Relaxed structures: CSi3

A uniaxial stress strained CSi3 along [0001]. Positive strain is tensile. The atoms and the rest of the lattice relaxed, so that the only stress is the imposed one.

CSi3 (P3m1), -0.5% uniaxial strain along [0001], relaxed in PBE (VASP):
{"group": "P3m1", "cell": {"a": 3.416, "c": 5.872}, "sites": [["C", "1a", 0, 0, 0.5641], ["Si", "1a", 0, 0, 0.8912], ["Si", "1c", "2/3", "1/3", 0.0721], ["Si", "1c", "2/3", "1/3", 0.4727]]}

CSi3 (P3m1), +0.5% uniaxial strain along [0001], relaxed in PBE (VASP):
{"group": "P3m1", "cell": {"a": 3.406, "c": 5.931}, "sites": [["C", "1a", 0, 0, 0.5649], ["Si", "1a", 0, 0, 0.8903], ["Si", "1c", "2/3", "1/3", 0.0727], ["Si", "1c", "2/3", "1/3", 0.4722]]}

CSi3 (P3m1), +1% uniaxial strain along [0001], relaxed in PBE (VASP):
{"group": "P3m1", "cell": {"a": 3.401, "c": 5.961}, "sites": [["C", "1a", 0, 0, 0.5652], ["Si", "1a", 0, 0, 0.8897], ["Si", "1c", "2/3", "1/3", 0.073], ["Si", "1c", "2/3", "1/3", 0.472]]}

CSi3 (P3m1), +1% uniaxial strain along [0001], other dimensions held, relaxed in PBE (VASP):
{"group": "P3m1", "cell": {"a": 3.411, "c": 5.961}, "sites": [["C", "1a", 0, 0, 0.5654], ["Si", "1a", 0, 0, 0.8902], ["Si", "1c", "2/3", "1/3", 0.0724], ["Si", "1c", "2/3", "1/3", 0.472]]}
